Relaxed structures: LaCu5

In LaCu5, every La atom was replaced by Ca or Y. Each began in the structure of LaCu5, and the atoms and the lattice relaxed within its symmetry.

LaCu5 (F-43m), relaxed in SOGGA (VASP):
{"group": "F-43m", "cell": {"a": 7.055}, "sites": [["Cu", "4c", 0.25, 0.25, 0.25], ["Cu", "16e", 0.1229, 0.1229, 0.6229], ["La", "4a", 0, 0, 0]]}

LaCu5 (F-43m), relaxed in optB86b-vdW (VASP):
{"group": "F-43m", "cell": {"a": 7.161}, "sites": [["Cu", "4c", 0.25, 0.25, 0.25], ["Cu", "16e", 0.1228, 0.1228, 0.6228], ["La", "4a", 0, 0, 0]]}

LaCu5 (F-43m), relaxed in rSCAN (GPAW):
{"group": "F-43m", "cell": {"a": 7.158}, "sites": [["Cu", "4c", 0.25, 0.25, 0.25], ["Cu", "16e", 0.1226, 0.1226, 0.6226], ["La", "4a", 0, 0, 0]]}

CaCu5 (F-43m), relaxed in r2SCAN (our DFT code):
{"group": "F-43m", "cell": {"a": 6.997}, "sites": [["Ca", "4a", 0, 0, 0], ["Cu", "4c", 0.25, 0.25, 0.25], ["Cu", "16e", 0.1238, 0.1238, 0.6238]]}

CaCu5 (F-43m), relaxed in PBEsol (our DFT code):
{"group": "F-43m", "cell": {"a": 6.951}, "sites": [["Ca", "4a", 0, 0, 0], ["Cu", "4c", 0.25, 0.25, 0.25], ["Cu", "16e", 0.1239, 0.1239, 0.6239]]}

CaCu5 (F-43m), relaxed in SOGGA (VASP):
{"group": "F-43m", "cell": {"a": 6.937}, "sites": [["Ca", "4a", 0, 0, 0], ["Cu", "4c", 0.25, 0.25, 0.25], ["Cu", "16e", 0.1239, 0.1239, 0.6239]]}

CaCu5 (F-43m), relaxed in optB86b-vdW (VASP):
{"group": "F-43m", "cell": {"a": 7.027}, "sites": [["Ca", "4a", 0, 0, 0], ["Cu", "4c", 0.25, 0.25, 0.25], ["Cu", "16e", 0.1239, 0.1239, 0.6239]]}

CaCu5 (F-43m), relaxed in rSCAN (GPAW):
{"group": "F-43m", "cell": {"a": 7.016}, "sites": [["Ca", "4a", 0, 0, 0], ["Cu", "4c", 0.25, 0.25, 0.25], ["Cu", "16e", 0.1238, 0.1238, 0.6238]]}

YCu5 (F-43m), relaxed in r2SCAN (our DFT code):
{"group": "F-43m", "cell": {"a": 6.977}, "sites": [["Cu", "4c", 0.25, 0.25, 0.25], ["Cu", "16e", 0.1236, 0.1236, 0.6236], ["Y", "4a", 0, 0, 0]]}

YCu5 (F-43m), relaxed in PBEsol (our DFT code):
{"group": "F-43m", "cell": {"a": 6.931}, "sites": [["Cu", "4c", 0.25, 0.25, 0.25], ["Cu", "16e", 0.1237, 0.1237, 0.6237], ["Y", "4a", 0, 0, 0]]}

YCu5 (F-43m), relaxed in SOGGA (VASP):
{"group": "F-43m", "cell": {"a": 6.913}, "sites": [["Cu", "4c", 0.25, 0.25, 0.25], ["Cu", "16e", 0.1238, 0.1238, 0.6238], ["Y", "4a", 0, 0, 0]]}

YCu5 (F-43m), relaxed in optB86b-vdW (VASP):
{"group": "F-43m", "cell": {"a": 6.999}, "sites": [["Cu", "4c", 0.25, 0.25, 0.25], ["Cu", "16e", 0.1237, 0.1237, 0.6237], ["Y", "4a", 0, 0, 0]]}

YCu5 (F-43m), relaxed in rSCAN (GPAW):
{"group": "F-43m", "cell": {"a": 6.99}, "sites": [["Cu", "4c", 0.25, 0.25, 0.25], ["Cu", "16e", 0.1236, 0.1236, 0.6236], ["Y", "4a", 0, 0, 0]]}

CaCu5 (F-43m), held on the lattice of LaCu5, relaxed in r2SCAN (our DFT code):
{"group": "F-43m", "cell": {"a": 7.142}, "sites": [["Ca", "4a", 0, 0, 0], ["Cu", "4c", 0.25, 0.25, 0.25], ["Cu", "16e", 0.1237, 0.1237, 0.6237]]}

CaCu5 (F-43m), held on the lattice of LaCu5, relaxed in PBEsol (our DFT code):
{"group": "F-43m", "cell": {"a": 7.081}, "sites": [["Ca", "4a", 0, 0, 0], ["Cu", "4c", 0.25, 0.25, 0.25], ["Cu", "16e", 0.1238, 0.1238, 0.6238]]}

CaCu5 (F-43m), held on the lattice of LaCu5, relaxed in SOGGA (VASP):
{"group": "F-43m", "cell": {"a": 7.054}, "sites": [["Ca", "4a", 0, 0, 0], ["Cu", "4c", 0.25, 0.25, 0.25], ["Cu", "16e", 0.1238, 0.1238, 0.6238]]}

CaCu5 (F-43m), held on the lattice of LaCu5, relaxed in optB86b-vdW (VASP):
{"group": "F-43m", "cell": {"a": 7.161}, "sites": [["Ca", "4a", 0, 0, 0], ["Cu", "4c", 0.25, 0.25, 0.25], ["Cu", "16e", 0.1239, 0.1239, 0.6239]]}

CaCu5 (F-43m), held on the lattice of LaCu5, relaxed in rSCAN (GPAW):
{"group": "F-43m", "cell": {"a": 7.158}, "sites": [["Ca", "4a", 0, 0, 0], ["Cu", "4c", 0.25, 0.25, 0.25], ["Cu", "16e", 0.1237, 0.1237, 0.6237]]}
